Relaxed structures: Ba3Rh7B2

One point defect at a time was put into Ba3Rh7B2: B vacancy; Rh vacancy (6-fold site); Ba vacancy (20-fold site). The perfect cell has 36 atoms. Its lattice was held, and the atoms relaxed.

Ba3Rh7B2 (C2/m), relaxed in r2SCAN:
{"group": "C2/m", "cell": {"a": 9.763, "b": 5.637, "c": 8.285, "beta": 113.13}, "sites": [["B", "4i", 0.1699, 0.5, 0.0091], ["Ba", "2a", 0, 0, 0], ["Ba", "4i", 0.1447, 0, 0.4344], ["Rh", "2d", 0, 0.5, 0.5], ["Rh", "4i", 0.0568, 0.5, 0.1898], ["Rh", "8j", 0.1835, 0.2598, 0.81]]}

Ba3Rh7B2 (C2/m), relaxed in PBEsol:
{"group": "C2/m", "cell": {"a": 9.651, "b": 5.572, "c": 8.185, "beta": 113.14}, "sites": [["B", "4i", 0.169, 0.5, 0.0063], ["Ba", "2a", 0, 0, 0], ["Ba", "4i", 0.1444, 0, 0.4331], ["Rh", "2d", 0, 0.5, 0.5], ["Rh", "4i", 0.0588, 0.5, 0.1928], ["Rh", "8j", 0.183, 0.2582, 0.807]]}

A neutral B vacancy in Ba3Rh7B2 (C2/m), 36-atom cell, relaxed in r2SCAN:
35
Lattice="-2.8184 -1.6272 -7.6188 0 9.7631 0 8.4551 -4.8816 0" pbc="T T T"
B 0.029 0.017 -7.567
B 5.623 0.004 -7.552
B 2.815 4.867 -7.552
Rh 4.28 -4.043 -6.18
Rh 0.003 -1.682 -6.185
Rh 5.634 -1.69 -6.179
Rh -1.455 0.844 -6.185
Rh -1.361 5.728 -6.18
Rh 1.353 5.724 -6.179
Rh 1.437 0.83 -6.13
Rh 4.182 0.834 -6.144
Rh 2.814 3.204 -6.144
Ba 5.65 3.262 -4.351
Ba 2.819 -1.633 -4.319
Ba -0.004 3.258 -4.319
Rh 5.637 -3.308 -3.774
Rh 2.886 1.666 -3.815
Rh -0.047 6.536 -3.774
Ba 0.023 0.013 -3.309
Ba 5.636 -0.02 -3.308
Ba 2.801 4.891 -3.308
Rh 4.186 2.417 -1.507
Rh 7.066 2.434 -1.459
Rh 5.641 4.902 -1.459
Rh 4.281 -2.48 -1.439
Rh 6.991 -2.48 -1.434
Rh 2.821 0.064 -1.446
Rh 1.466 2.411 -1.446
Rh -0.007 4.948 -1.439
Rh 1.347 7.295 -1.434
B 2.82 -1.625 -0.067
B 0.003 3.254 -0.067
Ba 5.634 0.056 -0.002
Ba 2.866 4.851 -0.002
Ba 8.41 4.855 -0.008

A neutral B vacancy in Ba3Rh7B2 (C2/m), 36-atom cell, relaxed in PBEsol:
35
Lattice="-2.7861 -1.6085 -7.5266 0 9.6513 0 8.3582 -4.8256 0" pbc="T T T"
B 0.028 0.016 -7.497
B 5.562 0.001 -7.481
B 2.782 4.816 -7.481
Rh 4.225 -4.005 -6.078
Rh 0.005 -1.651 -6.083
Rh 5.566 -1.661 -6.075
Rh -1.427 0.83 -6.083
Rh 1.426 0.823 -6.06
Rh 4.139 0.823 -6.069
Rh 2.782 3.173 -6.069
Rh -1.356 5.662 -6.078
Rh 1.345 5.651 -6.075
Ba 2.786 -1.613 -4.273
Ba -0.004 3.22 -4.273
Ba 5.581 3.222 -4.304
Rh 2.85 1.645 -3.782
Rh 5.573 -3.278 -3.727
Rh -0.053 6.465 -3.727
Ba 0.022 0.013 -3.261
Ba 5.572 -0.022 -3.257
Ba 2.767 4.836 -3.257
Rh 2.792 0.055 -1.452
Rh 1.443 2.39 -1.452
Rh 4.157 2.4 -1.502
Rh 4.222 -2.448 -1.441
Rh 6.92 -2.448 -1.437
Rh 6.966 2.416 -1.448
Rh 5.575 4.825 -1.448
Rh -0.009 4.88 -1.441
Rh 1.34 7.217 -1.437
B 2.787 -1.603 -0.042
Ba 5.569 0.042 -0.001
B 0.005 3.215 -0.042
Ba 2.821 4.802 -0.001
Ba 8.326 4.807 -0.009

A neutral Rh vacancy (6-fold site) in Ba3Rh7B2 (C2/m), 36-atom cell, relaxed in r2SCAN:
{"group": "C2/m", "cell": {"a": 9.763, "b": 16.91, "c": 8.285, "beta": 113.13}, "sites": [["B", "4i", 0.1661, 0, 0.0101], ["B", "8j", 0.1687, 0.3335, 0.0051], ["Ba", "2b", 0, 0.5, 0], ["Ba", "4g", 0, 0.1668, 0], ["Ba", "4i", 0.1471, 0.5, 0.4338], ["Ba", "8j", 0.1437, 0.1659, 0.4327], ["Rh", "4h", 0, 0.3349, 0.5], ["Rh", "4i", 0.0626, 0, 0.1906], ["Rh", "8j", 0.0585, 0.3326, 0.191], ["Rh", "8j", 0.1792, 0.4131, 0.8027], ["Rh", "8j", 0.1834, 0.2527, 0.8081], ["Rh", "8j", 0.1878, 0.0817, 0.8201]]}

A neutral Rh vacancy (6-fold site) in Ba3Rh7B2 (C2/m), 36-atom cell, relaxed in PBEsol:
{"group": "C2/m", "cell": {"a": 9.651, "b": 16.716, "c": 8.185, "beta": 113.14}, "sites": [["B", "4i", 0.1651, 0, 0.0075], ["B", "8j", 0.1684, 0.3338, 0.0034], ["Ba", "2b", 0, 0.5, 0], ["Ba", "4g", 0, 0.1668, 0], ["Ba", "4i", 0.1472, 0.5, 0.4328], ["Ba", "8j", 0.1431, 0.1655, 0.4321], ["Rh", "4h", 0, 0.3343, 0.5], ["Rh", "4i", 0.0633, 0, 0.1932], ["Rh", "8j", 0.06, 0.3325, 0.1939], ["Rh", "8j", 0.179, 0.414, 0.8004], ["Rh", "8j", 0.1834, 0.2526, 0.8053], ["Rh", "8j", 0.1871, 0.0821, 0.8162]]}

A neutral Ba vacancy (20-fold site) in Ba3Rh7B2 (C2/m), 36-atom cell, relaxed in r2SCAN:
{"group": "C2/m", "cell": {"a": 9.763, "b": 16.91, "c": 8.285, "beta": 113.13}, "sites": [["B", "4i", 0.1672, 0.5, 0.0074], ["B", "8j", 0.1709, 0.1667, 0.01], ["Ba", "4g", 0, 0.333, 0], ["Ba", "4i", 0.1066, 0, 0.3473], ["Ba", "8j", 0.1508, 0.3384, 0.4365], ["Rh", "2d", 0, 0.5, 0.5], ["Rh", "4h", 0, 0.17, 0.5], ["Rh", "4i", 0.0587, 0.5, 0.1931], ["Rh", "8j", 0.0543, 0.1653, 0.1838], ["Rh", "8j", 0.1824, 0.2465, 0.8097], ["Rh", "8j", 0.186, 0.0848, 0.815], ["Rh", "8j", 0.1884, 0.4207, 0.8154]]}

A neutral Ba vacancy (20-fold site) in Ba3Rh7B2 (C2/m), 36-atom cell, relaxed in PBEsol:
{"group": "C2/m", "cell": {"a": 9.651, "b": 16.716, "c": 8.185, "beta": 113.14}, "sites": [["B", "4i", 0.1657, 0.5, 0.0055], ["B", "8j", 0.1703, 0.1668, 0.0069], ["Ba", "4g", 0, 0.3331, 0], ["Ba", "4i", 0.1103, 0, 0.3538], ["Ba", "8j", 0.1494, 0.3375, 0.4354], ["Rh", "2d", 0, 0.5, 0.5], ["Rh", "4h", 0, 0.168, 0.5], ["Rh", "4i", 0.0612, 0.5, 0.1974], ["Rh", "8j", 0.0565, 0.1652, 0.1866], ["Rh", "8j", 0.1818, 0.2471, 0.8062], ["Rh", "8j", 0.1849, 0.0843, 0.8109], ["Rh", "8j", 0.1881, 0.4202, 0.8132]]}
